Relaxed structures: WMoC

A uniaxial stress strained WMoC along [001]. Positive strain is tensile. Indices refer to the conventional cell of the ordered crystal (Pca21). The atoms and the rest of the lattice relaxed, so that the only stress is the imposed one.

WMoC (Pca21), relaxed in optB88-vdW (VASP):
{"group": "Pca2_1", "cell": {"a": 6.09, "b": 4.751, "c": 5.238}, "sites": [["C", "4a", 0.1277, 0.7505, 0.75], ["Mo", "4a", 0.1272, 0.0063, 0.0803], ["W", "4a", 0.1286, 0.4939, 0.4197]]}

WMoC (Pca21), relaxed in r2SCAN+rVV10 (VASP):
{"group": "Pca2_1", "cell": {"a": 6.054, "b": 4.712, "c": 5.2}, "sites": [["C", "4a", 0.1282, 0.751, 0.7499], ["Mo", "4a", 0.1271, 0.0063, 0.0802], ["W", "4a", 0.1285, 0.494, 0.4199]]}

WMoC (Pca21), -1.6% uniaxial strain along [001], relaxed in r2SCAN (VASP):
{"group": "Pca2_1", "cell": {"a": 6.085, "b": 4.762, "c": 5.131}, "sites": [["C", "4a", 0.128, 0.7505, 0.7499], ["Mo", "4a", 0.1264, 0.0051, 0.0813], ["W", "4a", 0.1278, 0.4947, 0.4188]]}

WMoC (Pca21), -1.6% uniaxial strain along [001], relaxed in PBEsol (Quantum ESPRESSO):
{"group": "Pca2_1", "cell": {"a": 6.032, "b": 4.748, "c": 5.093}, "sites": [["C", "4a", 0.1275, 0.7519, 0.7499], ["Mo", "4a", 0.1265, 0.005, 0.0815], ["W", "4a", 0.1275, 0.4947, 0.4186]]}

WMoC (Pca21), -0.8% uniaxial strain along [001], relaxed in r2SCAN (VASP):
{"group": "Pca2_1", "cell": {"a": 6.08, "b": 4.743, "c": 5.172}, "sites": [["C", "4a", 0.1281, 0.7503, 0.7499], ["Mo", "4a", 0.1265, 0.0053, 0.0808], ["W", "4a", 0.128, 0.4947, 0.4193]]}

WMoC (Pca21), -0.8% uniaxial strain along [001], relaxed in PBEsol (Quantum ESPRESSO):
{"group": "Pca2_1", "cell": {"a": 6.027, "b": 4.729, "c": 5.135}, "sites": [["C", "4a", 0.1276, 0.7518, 0.7499], ["Mo", "4a", 0.1266, 0.005, 0.081], ["W", "4a", 0.1277, 0.4948, 0.4191]]}

WMoC (Pca21), +0.8% uniaxial strain along [001], relaxed in r2SCAN (VASP):
{"group": "Pca2_1", "cell": {"a": 6.065, "b": 4.71, "c": 5.256}, "sites": [["C", "4a", 0.1282, 0.75, 0.7499], ["Mo", "4a", 0.1269, 0.0058, 0.08], ["W", "4a", 0.1286, 0.4945, 0.4202]]}

WMoC (Pca21), +0.8% uniaxial strain along [001], relaxed in PBEsol (Quantum ESPRESSO):
{"group": "Pca2_1", "cell": {"a": 6.013, "b": 4.695, "c": 5.218}, "sites": [["C", "4a", 0.1277, 0.7515, 0.7499], ["Mo", "4a", 0.1268, 0.0053, 0.08], ["W", "4a", 0.1281, 0.4948, 0.4201]]}

WMoC (Pca21), +1.6% uniaxial strain along [001], relaxed in r2SCAN (VASP):
{"group": "Pca2_1", "cell": {"a": 6.057, "b": 4.695, "c": 5.297}, "sites": [["C", "4a", 0.1283, 0.7498, 0.7498], ["Mo", "4a", 0.1271, 0.0061, 0.0796], ["W", "4a", 0.1289, 0.4943, 0.4206]]}

WMoC (Pca21), +1.6% uniaxial strain along [001], relaxed in PBEsol (Quantum ESPRESSO):
{"group": "Pca2_1", "cell": {"a": 6.006, "b": 4.68, "c": 5.259}, "sites": [["C", "4a", 0.1277, 0.7514, 0.7499], ["Mo", "4a", 0.127, 0.0054, 0.0795], ["W", "4a", 0.1283, 0.4947, 0.4206]]}

WMoC (Pca21), +1.6% uniaxial strain along [001], relaxed in optB88-vdW (VASP):
{"group": "Pca2_1", "cell": {"a": 6.076, "b": 4.718, "c": 5.321}, "sites": [["C", "4a", 0.1278, 0.7502, 0.7499], ["Mo", "4a", 0.1276, 0.0068, 0.0795], ["W", "4a", 0.1292, 0.4936, 0.4206]]}

WMoC (Pca21), +1.6% uniaxial strain along [001], relaxed in r2SCAN+rVV10 (VASP):
{"group": "Pca2_1", "cell": {"a": 6.038, "b": 4.681, "c": 5.284}, "sites": [["C", "4a", 0.1283, 0.7507, 0.7499], ["Mo", "4a", 0.1275, 0.0068, 0.0794], ["W", "4a", 0.1292, 0.4936, 0.4207]]}

WMoC (Pca21), +1.6% uniaxial strain along [001], other dimensions held, relaxed in r2SCAN (VASP):
{"group": "Pca2_1", "cell": {"a": 6.073, "b": 4.726, "c": 5.297}, "sites": [["C", "4a", 0.1282, 0.7497, 0.7499], ["Mo", "4a", 0.1268, 0.0055, 0.0797], ["W", "4a", 0.1286, 0.4949, 0.4204]]}

WMoC (Pca21), +1.6% uniaxial strain along [001], other dimensions held, relaxed in PBEsol (Quantum ESPRESSO):
{"group": "Pca2_1", "cell": {"a": 6.02, "b": 4.712, "c": 5.259}, "sites": [["C", "4a", 0.1276, 0.7513, 0.7499], ["Mo", "4a", 0.1268, 0.0049, 0.0797], ["W", "4a", 0.1281, 0.4953, 0.4204]]}
